Relaxed structures from a DFT study of Na on Sb's site in Sb2Se3 (Pnma)

They can include metastable forms and reference structures, such as a clean host or a free molecule. Learned potentials proposed many of the starting structures, and made any amorphous part.

A periodic cell (NaSb23Se36, charge -2), relaxed in r2SCAN+rVV10:
60
Lattice="0 0 -11.609 0 -11.9659 0 -12.0115 0 0" pbc="T T T"
Sb -4.266 -8.948 -11.156
Sb -4.318 -4.974 -11.181
Sb -4.264 -0.995 -11.157
Se -10.405 -8.819 -11.124
Se -10.409 -1.222 -11.148
Se -10.463 -5.024 -11
Se -6.672 -8.973 -10.114
Se -6.667 -4.985 -10.069
Se -6.67 -1.004 -10.124
Na -11.865 -10.995 -9.706
Sb -11.614 -7.031 -9.735
Sb -11.62 -2.996 -9.749
Se -3.517 -10.963 -9.351
Se -3.478 -6.976 -9.351
Se -3.473 -2.977 -9.353
Se -9.495 -10.972 -8.05
Se -9.512 -2.997 -8.061
Se -9.509 -6.987 -8.038
Sb -5.708 -10.932 -7.757
Sb -5.654 -6.934 -7.788
Sb -5.647 -2.966 -7.785
Se -0.63 -8.996 -7.256
Se -0.634 -0.966 -7.255
Se -0.664 -4.977 -7.231
Se -4.472 -8.946 -6.441
Se -4.465 -4.946 -6.432
Se -4.471 -0.948 -6.434
Sb -10.215 -9.073 -6.312
Sb -10.217 -0.934 -6.327
Sb -10.302 -5.002 -6.213
Sb -1.726 -7.007 -5.384
Sb -1.729 -2.929 -5.374
Sb -1.703 -10.946 -5.324
Se -7.518 -7.031 -5.161
Se -7.511 -3.018 -5.163
Se -7.463 -11.008 -5.128
Se -11.326 -10.972 -4.293
Se -11.389 -6.963 -4.269
Se -11.397 -2.996 -4.251
Sb -6.288 -8.989 -3.799
Sb -6.395 -5.024 -3.756
Sb -6.276 -1.056 -3.809
Se -2.554 -4.971 -3.574
Se -2.499 -8.967 -3.532
Se -2.498 -0.968 -3.525
Se -8.5 -8.991 -2.271
Se -8.6 -4.995 -2.266
Se -8.492 -1.002 -2.277
Sb -0.384 -4.964 -2.093
Sb -0.323 -8.946 -1.887
Sb -0.313 -0.986 -1.905
Se -5.367 -10.968 -1.475
Se -5.382 -6.965 -1.481
Se -5.377 -3.015 -1.491
Se -1.567 -6.957 -0.623
Se -1.562 -2.969 -0.634
Se -1.508 -10.95 -0.542
Sb -7.757 -10.99 -0.434
Sb -7.832 -7.048 -0.435
Sb -7.826 -2.957 -0.44

A periodic cell (NaSb23Se36), relaxed in r2SCAN+rVV10:
60
Lattice="0 0 -11.609 0 -11.9659 0 -12.0115 0 0" pbc="T T T"
Sb -4.197 -8.947 -11.215
Sb -4.264 -4.95 -11.195
Sb -4.271 -0.971 -11.216
Se -10.449 -1.262 -11.1
Se -10.434 -5.147 -10.931
Se -10.274 -9.238 -10.465
Se -6.564 -8.954 -10.155
Se -6.629 -4.98 -10.11
Se -6.641 -0.996 -10.125
Sb -11.673 -3.089 -9.791
Na -0.165 -11.224 -9.607
Sb -11.644 -7.085 -9.464
Se -3.467 -10.946 -9.401
Se -3.422 -6.96 -9.376
Se -3.45 -2.975 -9.384
Se -9.44 -10.397 -8.52
Se -9.566 -3.001 -8.039
Se -9.481 -6.886 -7.944
Sb -5.651 -10.902 -7.828
Sb -5.585 -6.921 -7.81
Sb -5.617 -2.956 -7.829
Se -0.646 -8.98 -7.268
Se -0.77 -0.957 -7.281
Se -0.653 -4.997 -7.228
Se -4.489 -0.936 -6.459
Se -4.471 -8.944 -6.415
Se -4.444 -4.929 -6.422
Sb -10.244 -8.944 -6.294
Sb -10.266 -4.954 -6.198
Sb -10.445 -1.121 -6.241
Sb -1.709 -6.946 -5.428
Se -7.608 -11.006 -5.253
Sb -1.789 -10.998 -5.305
Sb -1.826 -2.945 -5.309
Se -7.546 -6.994 -5.183
Se -7.545 -3.002 -5.193
Se -11.335 -2.871 -4.395
Se -11.362 -7.004 -4.294
Se -11.422 -10.961 -4.24
Sb -6.44 -9.015 -3.878
Sb -6.372 -1.008 -3.87
Sb -6.386 -4.986 -3.775
Se -2.529 -8.945 -3.519
Se -2.402 -4.954 -3.533
Se -2.508 -1.007 -3.501
Se -8.571 -4.986 -2.254
Se -8.535 -0.973 -2.267
Se -8.59 -8.977 -2.223
Sb -0.347 -9.05 -2.121
Sb -0.266 -5.039 -1.882
Sb -0.244 -1.006 -1.842
Se -5.35 -10.95 -1.498
Se -5.353 -6.962 -1.546
Se -5.368 -2.98 -1.54
Se -1.483 -10.986 -0.609
Se -1.41 -7.002 -0.576
Se -1.54 -3.034 -0.614
Sb -7.797 -2.936 -0.465
Sb -7.731 -10.951 -0.445
Sb -7.715 -6.976 -0.445

A periodic cell (NaSb23Se36, charge -1, atomic moments summing to 0.7 μB), relaxed in r2SCAN+rVV10:
60
Lattice="0 0 -11.609 0 -11.9659 0 -12.0115 0 0" pbc="T T T"
Sb -4.264 -8.952 -11.152
Sb -4.31 -4.976 -11.166
Se -10.404 -8.815 -11.105
Se -10.422 -1.159 -11.117
Sb -4.262 -0.992 -11.149
Se -10.449 -4.995 -10.986
Se -6.662 -8.978 -10.111
Se -6.655 -4.986 -10.054
Se -6.662 -1.009 -10.117
Sb -11.639 -7.007 -9.757
Sb -11.641 -2.967 -9.759
Na -11.942 -10.96 -9.654
Se -3.496 -10.965 -9.353
Se -3.454 -2.98 -9.353
Se -3.459 -6.982 -9.35
Se -9.499 -10.954 -8.068
Se -9.51 -6.987 -8.055
Se -9.512 -2.976 -8.068
Sb -5.634 -6.939 -7.781
Sb -5.624 -2.971 -7.776
Sb -5.682 -10.939 -7.743
Se -0.655 -8.989 -7.258
Se -0.65 -0.956 -7.252
Se -0.678 -4.966 -7.241
Se -4.455 -8.955 -6.425
Se -4.448 -4.954 -6.421
Se -4.45 -0.951 -6.419
Sb -10.243 -9.038 -6.33
Sb -10.231 -0.915 -6.349
Sb -10.316 -4.981 -6.238
Sb -1.724 -6.989 -5.378
Sb -1.721 -2.932 -5.362
Sb -1.7 -10.943 -5.317
Se -7.515 -7.04 -5.167
Se -7.51 -3.024 -5.171
Se -7.468 -11.018 -5.138
Se -11.318 -10.968 -4.268
Se -11.369 -6.965 -4.273
Se -11.371 -2.992 -4.242
Sb -6.302 -8.997 -3.798
Sb -6.397 -5.026 -3.759
Sb -6.288 -1.06 -3.808
Se -2.532 -4.974 -3.558
Se -2.482 -8.958 -3.518
Se -2.484 -0.98 -3.509
Se -8.507 -8.99 -2.261
Se -8.597 -4.997 -2.262
Se -8.5 -1.01 -2.269
Sb -0.361 -4.985 -2.083
Sb -0.329 -8.98 -1.883
Sb -0.318 -1.009 -1.898
Se -5.366 -10.975 -1.477
Se -5.369 -6.969 -1.489
Se -5.373 -3.024 -1.492
Se -1.547 -6.967 -0.617
Se -1.546 -2.993 -0.621
Se -1.51 -10.97 -0.548
Sb -7.751 -10.997 -0.433
Sb -7.804 -7.046 -0.439
Sb -7.805 -2.965 -0.444

A periodic cell (NaSb23Se36, charge -2), relaxed in r2SCAN+rVV10:
60
Lattice="0 0 -11.609 0 -11.9659 0 -12.0115 0 0" pbc="T T T"
Sb -4.363 -9.038 -11.363
Sb -4.357 -0.911 -11.352
Sb -4.203 -4.969 -11.035
Se -10.487 -9.022 -10.947
Se -10.497 -5.028 -10.942
Se -10.499 -1.043 -10.944
Se -6.616 -8.939 -10.086
Se -6.609 -1.007 -10.082
Se -6.577 -4.98 -10.024
Sb -11.716 -11.011 -9.62
Sb -11.696 -7.024 -9.597
Sb -11.711 -3.033 -9.597
Se -3.44 -10.954 -9.475
Se -3.361 -6.969 -9.373
Se -3.381 -2.982 -9.36
Se -9.522 -10.983 -8.054
Se -9.508 -6.998 -8.055
Se -9.518 -3.009 -8.056
Sb -5.542 -10.946 -7.871
Sb -5.534 -6.982 -7.854
Sb -5.568 -2.947 -7.847
Se -0.641 -8.977 -7.274
Se -0.623 -4.993 -7.288
Se -0.646 -0.995 -7.281
Se -4.422 -8.982 -6.424
Se -4.451 -4.95 -6.387
Se -4.433 -0.939 -6.431
Sb -10.254 -9.001 -6.234
Sb -10.24 -5.01 -6.237
Sb -10.261 -1.017 -6.24
Sb -1.754 -6.962 -5.354
Sb -1.753 -2.979 -5.364
Sb -1.772 -10.947 -5.347
Se -7.531 -7.011 -5.243
Se -7.541 -2.997 -5.234
Se -7.615 -10.99 -5.142
Se -11.369 -10.971 -4.32
Se -11.364 -6.989 -4.318
Se -11.364 -2.994 -4.328
Sb -6.407 -5.008 -3.917
Sb -6.514 -9.017 -3.687
Sb -6.523 -0.991 -3.689
Se -2.474 -8.951 -3.536
Se -2.476 -4.972 -3.54
Se -2.476 -0.999 -3.547
Se -8.568 -4.983 -2.265
Se -8.663 -8.918 -2.204
Se -8.664 -1.052 -2.194
Sb -0.274 -8.924 -1.994
Sb -0.294 -4.95 -1.973
Sb -0.283 -0.977 -1.996
Se -5.252 -10.96 -1.568
Se -5.412 -6.978 -1.54
Se -5.404 -2.987 -1.524
Se -1.503 -6.939 -0.651
Se -1.444 -10.933 -0.637
Se -1.51 -2.956 -0.649
Sb -7.791 -7.026 -0.492
Sb -7.79 -2.958 -0.494
Na -7.872 -10.958 -0.225

A periodic cell (NaSb23Se36), relaxed in r2SCAN+rVV10:
60
Lattice="0 0 -11.609 0 -11.9659 0 -12.0115 0 0" pbc="T T T"
Na -8.218 -11.211 -11.339
Sb -4.236 -8.921 -11.17
Sb -4.279 -4.917 -11.223
Se -10.475 -9.031 -11.043
Se -10.476 -5.012 -11.006
Se -10.583 -1.033 -11.007
Sb -4.321 -0.991 -10.932
Se -6.622 -4.972 -10.09
Se -6.58 -8.943 -10.025
Se -6.639 -1.036 -9.836
Sb -11.737 -10.977 -9.651
Sb -11.636 -7.023 -9.657
Sb -11.715 -3.05 -9.635
Se -3.407 -6.964 -9.41
Se -3.422 -10.955 -9.286
Se -3.429 -2.915 -9.309
Se -9.544 -10.983 -8.112
Se -9.486 -6.989 -8.095
Se -9.526 -2.998 -8.091
Sb -5.626 -6.912 -7.905
Sb -5.649 -11.033 -7.822
Sb -5.646 -2.965 -7.675
Se -0.646 -8.961 -7.338
Se -0.631 -4.991 -7.33
Se -0.639 -0.992 -7.324
Se -4.428 -8.906 -6.498
Se -4.379 -4.985 -6.449
Se -4.489 -0.948 -6.357
Sb -10.279 -8.988 -6.286
Sb -10.257 -4.988 -6.274
Sb -10.271 -1.023 -6.279
Sb -1.739 -10.962 -5.387
Sb -1.728 -6.95 -5.381
Sb -1.751 -2.982 -5.393
Se -7.565 -10.926 -5.219
Se -7.572 -6.976 -5.228
Se -7.514 -3.035 -5.215
Se -11.357 -10.967 -4.356
Se -11.364 -2.982 -4.364
Se -11.344 -6.979 -4.345
Sb -6.116 -8.947 -4.205
Sb -6.362 -4.987 -3.873
Sb -6.531 -0.925 -3.674
Se -2.488 -8.952 -3.588
Se -2.485 -4.966 -3.578
Se -2.518 -0.983 -3.589
Se -8.519 -5.099 -2.279
Se -8.73 -1.087 -2.271
Se -7.851 -9.391 -1.965
Sb -0.345 -8.94 -2.007
Sb -0.321 -4.935 -2
Sb -0.352 -0.95 -2.012
Se -5.866 -10.681 -1.617
Se -5.421 -2.952 -1.518
Se -5.235 -6.923 -1.394
Se -1.577 -10.913 -0.687
Se -1.522 -6.93 -0.667
Sb -7.876 -3.038 -0.653
Se -1.55 -2.945 -0.673
Sb -7.585 -7.095 -0.291

A periodic cell (NaSb47Se72, charge -1, atomic moments summing to 0.7 μB), relaxed in r2SCAN+rVV10:
120
Lattice="0 11.9659 11.609 0 11.9659 -11.609 -12.0115 0 11.609" pbc="T T T"
Se -0.642 10.968 -7.348
Se -0.64 14.953 -7.346
Sb -1.679 12.966 -5.464
Sb -1.72 8.998 -5.425
Sb -6.311 10.944 -3.839
Se -2.535 6.985 -3.582
Se -2.516 10.984 -3.611
Se -2.512 14.939 -3.611
Se -8.502 10.969 -2.299
Sb -0.358 7.035 -2.071
Sb -0.376 10.986 -2.05
Sb -0.37 14.931 -2.051
Sb -0.351 18.884 -2.071
Sb -0.272 3.014 -1.846
Se -5.363 8.977 -1.523
Se -5.373 12.967 -1.513
Se -5.366 16.955 -1.522
Se -1.529 9.001 -0.655
Se -1.525 16.926 -0.661
Se -1.539 20.906 -0.651
Se -1.546 5.026 -0.642
Se -1.537 12.966 -0.643
Sb -7.78 9.015 -0.481
Sb -7.752 12.959 -0.453
Sb -4.264 7.012 0.422
Sb -4.264 10.98 0.414
Sb -4.266 14.967 0.413
Sb -4.268 18.935 0.417
Se -10.462 10.809 0.487
Se -6.638 6.993 1.488
Se -6.663 10.972 1.455
Se -6.664 14.952 1.457
Na -12.009 12.969 1.962
Se -3.456 5.006 2.227
Se -3.478 9.003 2.232
Se -3.496 12.969 2.229
Se -3.478 16.94 2.229
Se -3.459 20.935 2.224
Se -9.474 12.96 3.448
Se -9.476 8.983 3.472
Se -9.477 16.944 3.476
Sb -5.628 5.013 3.78
Sb -5.641 8.992 3.818
Sb -5.66 12.976 3.825
Sb -5.64 16.964 3.817
Sb -5.632 20.948 3.775
Se -0.652 6.997 4.318
Se -0.621 10.985 4.327
Se -0.624 14.95 4.323
Se -0.653 18.932 4.313
Se -4.443 3.017 5.146
Se -4.45 18.951 5.149
Se -4.443 22.94 5.141
Se -4.453 7.006 5.158
Sb -10.214 11.042 5.166
Se -4.458 10.987 5.176
Sb -10.212 14.887 5.165
Se -4.454 14.96 5.169
Sb -10.29 7.016 5.338
Sb -10.288 18.921 5.342
Sb -1.716 4.967 6.185
Sb -1.716 8.992 6.26
Sb -1.722 16.939 6.262
Se -7.489 0.991 6.414
Se -7.518 4.983 6.411
Se -7.531 8.981 6.413
Se -7.503 12.964 6.436
Sb -1.721 12.968 6.371
Se -7.524 16.936 6.408
Se -7.514 20.933 6.405
Se -11.337 5.006 7.304
Se -11.381 8.973 7.305
Se -11.338 12.962 7.254
Se -11.373 16.951 7.299
Sb -6.315 2.996 7.769
Sb -6.36 6.977 7.783
Sb -6.326 10.961 7.772
Sb -6.312 14.955 7.773
Sb -6.351 18.934 7.77
Se -2.53 6.979 8.024
Se -2.486 10.966 8.097
Se -2.489 14.971 8.098
Se -8.505 2.99 9.315
Se -8.539 6.994 9.328
Se -8.51 10.972 9.34
Se -8.5 14.961 9.337
Se -8.53 18.933 9.32
Sb -0.27 10.948 9.756
Se -5.347 8.969 10.105
Se -5.338 12.97 10.1
Se -5.341 16.973 10.1
Se -1.502 12.964 11.023
Sb -7.784 4.935 11.137
Sb -7.736 8.958 11.144
Sb -7.726 12.961 11.133
Sb -7.729 16.963 11.139
Sb -4.239 10.969 12.035
Sb -4.24 14.978 12.032
Se -10.461 3.165 12.084
Se -10.44 7.086 12.191
Se -10.447 10.991 12.232
Se -10.443 14.94 12.23
Se -10.435 18.849 12.189
Se -6.637 6.977 13.098
Se -6.621 10.973 13.091
Se -6.621 14.967 13.09
Sb -11.638 5.033 13.408
Sb -11.638 20.908 13.414
Sb -11.638 9.022 13.582
Sb -11.632 12.972 13.602
Sb -11.636 16.921 13.577
Se -3.461 12.975 13.833
Se -9.482 8.976 15.169
Se -9.469 12.968 15.174
Se -9.48 16.96 15.165
Sb -5.628 12.982 15.42
Sb -10.262 10.975 16.986
Sb -10.265 14.966 16.98
Se -11.333 8.962 18.916
Se -11.312 12.971 18.949

A periodic cell (NaSb47Se72, charge -2), relaxed in r2SCAN+rVV10:
120
Lattice="0 11.9659 11.609 0 11.9659 -11.609 -12.0115 0 11.609" pbc="T T T"
Se -0.605 10.966 -7.324
Se -0.605 14.952 -7.325
Sb -1.658 12.963 -5.462
Sb -1.7 8.986 -5.42
Sb -6.297 10.949 -3.832
Se -2.536 6.969 -3.579
Se -2.507 10.977 -3.607
Se -2.506 14.944 -3.604
Se -8.488 10.967 -2.296
Sb -0.351 7.021 -2.074
Sb -0.363 10.978 -2.053
Sb -0.36 14.935 -2.051
Sb -0.344 18.891 -2.071
Sb -0.253 3.007 -1.846
Se -5.351 8.974 -1.521
Se -5.358 12.962 -1.508
Se -5.351 16.946 -1.52
Se -1.514 8.99 -0.657
Se -1.51 16.926 -0.656
Se -1.534 5.011 -0.645
Se -1.519 12.961 -0.641
Se -1.532 20.906 -0.648
Sb -7.773 9.016 -0.471
Sb -7.74 12.957 -0.444
Sb -4.251 7.007 0.414
Sb -4.247 10.973 0.414
Sb -4.243 14.957 0.412
Sb -4.25 18.923 0.411
Se -10.442 10.793 0.476
Se -6.624 6.983 1.485
Se -6.648 10.969 1.457
Se -6.645 14.954 1.455
Na -11.959 12.962 1.95
Se -3.446 5.003 2.226
Se -3.469 8.992 2.233
Se -3.487 12.962 2.232
Se -3.467 16.934 2.231
Se -3.449 20.924 2.224
Se -9.452 8.972 3.487
Se -9.457 12.961 3.465
Se -9.45 16.947 3.487
Sb -5.623 4.996 3.772
Sb -5.64 8.975 3.814
Sb -5.664 12.965 3.823
Sb -5.638 16.956 3.811
Sb -5.626 20.937 3.771
Se -0.626 6.991 4.321
Se -0.606 10.975 4.315
Se -0.607 14.948 4.317
Se -0.627 18.93 4.318
Se -4.433 3 5.141
Se -4.442 6.987 5.147
Se -4.444 18.94 5.146
Se -4.434 22.926 5.139
Sb -10.169 11.046 5.188
Se -4.45 10.972 5.16
Sb -10.17 14.875 5.191
Se -4.447 14.953 5.158
Sb -10.264 7.01 5.356
Sb -10.262 18.913 5.354
Sb -1.699 4.967 6.188
Sb -1.715 8.994 6.264
Sb -1.718 16.929 6.262
Se -7.482 0.993 6.423
Se -7.504 4.98 6.416
Se -7.509 8.976 6.421
Se -7.474 12.958 6.442
Sb -1.729 12.961 6.361
Se -7.507 16.942 6.419
Se -7.504 20.94 6.417
Se -11.337 4.988 7.301
Se -11.37 8.972 7.314
Se -11.325 12.959 7.26
Se -11.368 16.952 7.309
Sb -6.297 2.997 7.772
Sb -6.338 6.97 7.785
Sb -6.299 10.953 7.783
Sb -6.297 14.957 7.779
Sb -6.338 18.941 7.782
Se -2.527 6.985 8.029
Se -2.485 10.962 8.093
Se -2.486 14.959 8.09
Se -8.484 2.984 9.314
Se -8.518 6.993 9.326
Se -8.49 10.965 9.339
Se -8.489 14.955 9.338
Se -8.516 18.927 9.326
Sb -0.252 10.943 9.761
Se -5.334 8.956 10.101
Se -5.327 12.961 10.1
Se -5.335 16.965 10.102
Se -1.491 12.96 11.03
Sb -7.774 4.932 11.14
Sb -7.718 12.959 11.137
Sb -7.723 8.957 11.151
Sb -7.723 16.957 11.151
Sb -4.224 10.957 12.029
Sb -4.223 14.974 12.029
Se -10.442 3.168 12.082
Se -10.427 7.078 12.184
Se -10.437 10.987 12.232
Se -10.435 14.938 12.232
Se -10.425 18.845 12.185
Se -6.621 6.975 13.093
Se -6.607 10.97 13.089
Se -6.606 14.956 13.088
Sb -11.595 5.021 13.431
Sb -11.596 20.906 13.43
Sb -11.613 9.008 13.591
Sb -11.611 12.966 13.612
Sb -11.61 16.92 13.592
Se -3.457 12.962 13.832
Se -9.463 8.969 15.175
Se -9.45 12.959 15.179
Se -9.462 16.955 15.178
Sb -5.624 12.967 15.417
Sb -10.258 10.971 16.997
Sb -10.257 14.95 16.999
Se -11.335 8.965 18.912
Se -11.314 12.961 18.927

A periodic cell (NaSb47Se72), relaxed in r2SCAN+rVV10:
120
Lattice="0 11.9659 11.609 0 11.9659 -11.609 -12.0115 0 11.609" pbc="T T T"
Na -0.268 12.774 -9.564
Se -0.715 10.938 -7.324
Se -0.629 14.959 -7.298
Sb -1.76 8.925 -5.394
Sb -1.739 12.916 -5.334
Sb -6.332 10.95 -3.808
Se -2.502 10.905 -3.557
Se -2.53 14.926 -3.555
Se -2.401 6.989 -3.532
Se -8.513 10.966 -2.257
Sb -0.361 2.91 -2.12
Sb -0.321 10.955 -1.987
Sb -0.344 14.907 -2.037
Sb -0.347 18.891 -2.027
Sb -0.272 6.931 -1.858
Se -5.365 8.96 -1.511
Se -5.356 12.96 -1.503
Se -5.366 16.95 -1.518
Se -1.371 4.923 -0.559
Se -1.5 8.937 -0.591
Se -1.513 12.909 -0.644
Se -1.515 16.902 -0.647
Se -1.568 20.875 -0.633
Sb -7.777 8.993 -0.456
Sb -7.734 12.963 -0.437
Sb -4.247 6.973 0.426
Sb -4.255 10.953 0.422
Sb -4.208 14.961 0.4
Sb -4.252 18.95 0.431
Se -10.518 10.774 0.539
Se -10.313 14.717 1.14
Se -6.624 6.953 1.487
Se -6.637 10.953 1.486
Se -6.576 14.96 1.464
Se -3.454 4.974 2.238
Se -3.473 8.96 2.237
Se -3.459 12.954 2.22
Se -3.444 16.946 2.229
Se -3.473 20.927 2.238
Se -9.437 13.53 3.042
Se -9.525 8.912 3.51
Se -9.421 17.091 3.667
Sb -5.627 4.981 3.79
Sb -5.65 8.955 3.789
Sb -5.642 12.969 3.776
Sb -5.598 16.94 3.817
Sb -5.634 20.925 3.809
Se -0.621 6.977 4.345
Se -0.651 10.96 4.347
Se -0.641 14.921 4.328
Se -0.642 18.878 4.325
Se -4.471 2.982 5.192
Sb -10.212 6.877 5.244
Se -4.472 6.971 5.171
Se -4.488 10.965 5.15
Se -4.439 14.933 5.163
Sb -10.202 14.996 5.221
Se -4.436 18.937 5.181
Se -4.454 22.916 5.17
Sb -10.403 10.806 5.371
Sb -10.3 19.024 5.515
Sb -1.739 4.948 6.216
Sb -1.69 16.962 6.199
Sb -1.806 8.993 6.347
Sb -1.764 12.886 6.285
Se -7.535 0.975 6.433
Se -7.554 4.978 6.428
Se -7.563 8.967 6.404
Se -7.59 12.956 6.365
Se -7.509 16.949 6.427
Se -7.509 20.927 6.44
Se -11.289 9.002 7.159
Se -11.343 4.953 7.306
Se -11.375 12.918 7.316
Se -11.38 16.92 7.315
Sb -6.385 10.969 7.727
Sb -6.384 14.922 7.744
Sb -6.393 2.984 7.792
Sb -6.383 6.97 7.789
Sb -6.328 18.937 7.819
Se -2.542 6.942 8.065
Se -2.521 10.951 8.107
Se -2.53 14.962 8.07
Se -8.533 10.962 9.346
Se -8.531 14.935 9.343
Se -8.52 18.925 9.339
Se -8.564 2.979 9.388
Se -8.537 6.968 9.372
Sb -0.258 10.926 9.827
Se -5.364 8.972 10.097
Se -5.352 12.947 10.112
Se -5.345 16.928 10.082
Se -1.519 12.953 10.993
Sb -7.724 16.937 11.147
Sb -7.73 4.97 11.19
Sb -7.746 8.966 11.161
Sb -7.739 12.946 11.152
Sb -4.271 10.96 12.016
Sb -4.241 14.939 12.023
Se -10.46 10.946 12.247
Se -10.456 14.892 12.223
Se -10.45 18.815 12.182
Se -10.438 6.971 12.309
Se -6.633 6.974 13.097
Se -6.638 10.957 13.104
Se -6.615 14.942 13.089
Sb -11.666 20.846 13.429
Sb -11.667 16.87 13.534
Sb -11.641 8.959 13.615
Sb -11.646 12.927 13.609
Sb -11.597 4.972 13.793
Se -3.483 12.953 13.841
Se -9.481 16.867 15.118
Se -9.482 8.973 15.217
Se -9.48 12.927 15.174
Sb -5.64 12.956 15.441
Sb -10.263 10.958 16.969
Sb -10.286 14.913 17.013
Se -11.383 12.951 18.939
Se -11.402 8.984 18.954

A periodic cell (NaSb23Se36), relaxed in r2SCAN+rVV10:
60
Lattice="0 0 -11.609 0 -11.9659 0 -12.0115 0 0" pbc="T T T"
Sb -4.283 -4.985 -11.187
Sb -4.252 -1.04 -11.192
Sb -4.224 -8.964 -11.116
Se -10.387 -1.256 -11.106
Se -10.524 -5.164 -11.017
Se -10.942 -9.338 -10.95
Se -6.609 -8.996 -10.066
Se -6.644 -4.993 -10.077
Se -6.629 -0.998 -10.134
Sb -11.987 -7.057 -9.87
Sb -11.714 -3.048 -9.903
Se -3.435 -10.985 -9.363
Se -3.448 -2.973 -9.374
Se -3.47 -6.983 -9.337
Na -0.196 -11.269 -9.233
Se -9.631 -7.082 -8.243
Se -9.528 -3.007 -8.157
Se -9.558 -11.006 -8.064
Sb -5.615 -10.931 -7.755
Sb -5.66 -6.951 -7.756
Sb -5.603 -2.957 -7.761
Se -0.701 -8.953 -7.223
Se -0.742 -4.886 -7.213
Se -0.672 -1.056 -7.11
Sb -10.252 -5.052 -6.525
Sb -10.238 -9.053 -6.381
Se -4.457 -8.939 -6.398
Se -4.445 -4.952 -6.416
Sb -10.197 -0.976 -6.354
Se -4.413 -0.97 -6.397
Sb -1.754 -6.898 -5.449
Sb -1.719 -10.968 -5.32
Se -7.476 -11.021 -5.166
Se -7.564 -7.014 -5.203
Se -7.523 -3.021 -5.178
Sb -1.781 -2.91 -5.165
Se -11.327 -10.915 -4.27
Se -11.403 -6.855 -4.345
Se -11.375 -2.936 -4.11
Sb -6.38 -8.998 -3.815
Sb -6.401 -5.022 -3.81
Sb -6.276 -1.046 -3.827
Se -2.484 -8.951 -3.511
Se -2.555 -4.967 -3.48
Se -2.442 -0.855 -3.356
Sb -0.185 -8.714 -2.351
Se -8.481 -0.999 -2.266
Se -8.559 -8.964 -2.246
Se -8.566 -5.006 -2.235
Sb -0.048 -1.07 -2.056
Sb -0.336 -4.939 -2.027
Se -5.374 -10.952 -1.523
Se -5.374 -6.977 -1.457
Se -5.348 -3.011 -1.486
Se -1.556 -6.923 -0.675
Se -1.469 -2.905 -0.653
Sb -7.737 -10.958 -0.463
Sb -7.755 -6.943 -0.427
Sb -7.778 -2.924 -0.409
Se -0.803 -10.471 -0.335

A periodic cell (NaSb23Se36), relaxed in HSE06:
60
Lattice="0 0 -11.609 0 -11.9659 0 -12.0115 0 0" pbc="T T T"
Sb -4.226 -8.941 -11.226
Sb -4.276 -4.943 -11.204
Sb -4.289 -0.97 -11.232
Se -10.483 -1.268 -11.086
Se -10.423 -5.138 -10.926
Se -10.278 -9.199 -10.442
Se -6.564 -8.956 -10.16
Se -6.611 -4.981 -10.126
Se -6.623 -0.993 -10.14
Sb -11.651 -3.098 -9.781
Na -0.17 -11.213 -9.594
Sb -11.612 -7.054 -9.462
Se -3.495 -10.944 -9.435
Se -3.447 -6.959 -9.415
Se -3.475 -2.973 -9.418
Se -9.447 -10.358 -8.529
Se -9.594 -3.034 -8.016
Se -9.482 -6.89 -7.928
Sb -5.609 -10.904 -7.824
Sb -5.552 -6.924 -7.824
Sb -5.586 -2.952 -7.839
Se -0.645 -8.965 -7.257
Se -0.76 -0.963 -7.272
Se -0.644 -5.002 -7.206
Se -4.489 -0.94 -6.465
Se -4.47 -8.94 -6.434
Se -4.45 -4.93 -6.444
Sb -10.26 -8.944 -6.32
Sb -10.281 -4.974 -6.193
Sb -10.46 -1.159 -6.232
Sb -1.685 -6.944 -5.431
Sb -1.765 -11.005 -5.29
Sb -1.819 -2.938 -5.3
Se -7.593 -11.001 -5.22
Se -7.54 -6.997 -5.171
Se -7.543 -3.003 -5.178
Se -11.353 -2.875 -4.41
Se -11.421 -10.971 -4.256
Se -11.37 -7.015 -4.31
Sb -6.457 -9.012 -3.863
Sb -6.407 -1.009 -3.856
Sb -6.42 -4.993 -3.774
Se -2.374 -4.944 -3.555
Se -2.527 -8.951 -3.549
Se -2.475 -1.012 -3.506
Se -8.546 -8.98 -2.202
Se -8.544 -4.984 -2.223
Se -8.513 -0.976 -2.232
Sb -0.38 -9.052 -2.144
Sb -0.295 -5.037 -1.892
Sb -0.257 -1.01 -1.823
Se -5.372 -10.952 -1.483
Se -5.373 -6.96 -1.529
Se -5.39 -2.979 -1.517
Se -1.494 -10.987 -0.632
Se -1.401 -7.005 -0.598
Se -1.533 -3.039 -0.624
Sb -7.772 -2.938 -0.453
Sb -7.722 -10.952 -0.431
Sb -7.703 -6.971 -0.434
